Fe7Co (P2/m)

The starting structure is that of Fe (Im-3m), with 1/8 of the Fe replaced by Co in one ordered arrangement.

We optimised the atoms and lattice with plane-wave PBE in VASP, keeping the symmetry. For comparison we relaxed it with the machine-learned potential MACE-MPA-0.

Computing times, on virtual CPUs of a shared server
Method | k-points | One run
PBE (VASP) | 16×10×4 | 4.2 min on 16 CPUs
MACE-MPA-0 | n/a | under 1 s on 1 CPU
One run is the wall time to compute the 8-atom cell from scratch, at fixed geometry with those k-points, plus any analysis of its bands, orbitals and charges, which differs between methods.

The density of states is a broadened average over interpolated bands, and can be 20% or more from the value at the Fermi level itself. The spins were started parallel, and another order may lie lower.

Property | Method and value
Formation energy (eV/atom) | PBE gives −0.011, MACE-MPA-0 gives −0.009
Spin moment per atom (μB) | PBE gives 2.30
Volume per atom (Å³) | PBE gives 11.47, MACE-MPA-0 gives 11.83
Bulk modulus (GPa) | MACE-MPA-0 gives 212
Density of states at E_F (states/eV per atom) | PBE gives 0.79

It has no band gap in PBE, and the states at the Fermi level are mainly Fe d.

At 0 K, MACE-MPA-0 finds no imaginary vibration in a supercell of 64 atoms.

Monoclinic, P2/m (No. 10), with a = 2.462 Å, b = 4.012 Å, c = 9.327 Å, β = 95.1°
Fe 2m (0.373, 0, 0.124), 2m (0.127, 0, 0.374), 2n (0.246, 1/2, 0.751), 1h (1/2, 1/2, 1/2)
Co 1b (0, 1/2, 0)